Crystal record: DyMn12B6 (R-3m)

The starting structure is that of LaFe12B6 (R-3m), with La replaced by Dy, and Fe replaced by Mn.

Method
VASP relaxed the atoms and the lattice in PBE, with PBE PAW potentials (B, Mn_pv, Dy_3), a 520 eV cutoff, Gaussian smearing of 0.1 eV and 5×5×5 k-points along the computed cell's own vectors. The spins are collinear and spin–orbit coupling is left out, so no moment has an orbital part. An atom's moment is the part within a sphere round it, so the atoms' moments needn't add up to the cell's. In a test, such moments on V to Ni lay typically 0.2 to 0.4 μB from measured ordered moments. In a test, a search of spin orders like the one below ended with antiparallel spins for three in four known antiferromagnets, and with parallel ones for seven in eight ferromagnets.

Computing times, on virtual CPUs of a shared Intel Xeon server
Method | k-points | Work | Runs | Total CPU time
PBE (VASP) | 5×5×5 | 1 cell of 19 atoms, relaxed | 7 | 6.7 h
A total includes any relaxation, mostly from another method's geometry, and further runs for band edges, spin states, other properties or references, whose cells and meshes can differ.

The 4f electrons of Dy are frozen in the core, as in Dy³⁺, so no computed moment includes theirs. By Hund's rules the free ion has 10 μB, from spin and orbit together, and a crystal's field can lower that. The PBE formation energy is against the pure elements, each relaxed by the same method, and has no fitted corrections. In a test on known compounds, such values lay typically 0.05 eV per atom from measured enthalpies, and over 0.18 in one case of ten. It doesn't show whether the crystal is stable against other compounds.

Results
Net spin moment of the 19-atom cell, without the 4f electrons of Dy: PBE gives 11.33 μB
Formation energy: PBE gives −0.269 eV/atom
Volume: PBE gives 10.30 Å³ per atom

In PBE the state given has parallel spins, and no gap or one of under 0.1 eV. Its spins started with sizes of 4 μB on Mn. The crystal was first relaxed from a start with parallel spins, and two other patterns of signs were then tried at that geometry. The first state is the one given. The nearest other had antiparallel spins that cancel, and lay 12 meV per atom of Mn above it. An order that wasn't tried may lie lower. The relaxation kept the symmetry of the atoms and their starting spins. Any distortions of under 0.02 Å were then averaged out.

Structure
The crystal is trigonal, R-3m (No. 166, hexagonal axes), with a = 9.535 Å, c = 7.457 Å. These and the sites are of the conventional cell, and the computed one has 19 atoms.

Element | Site | Position | Spin moment in PBE, without the 4f electrons of Dy (μB)
B | 18h | 0.1768, 0.3536, 0.0639 | −0.06
Mn | 18g | 0, 0.3763, 1/2 | 0.36
Mn | 18h | 0.0894, 0.1788, 0.3602 | 1.59
Dy | 3a | 0, 0, 0 | −0.10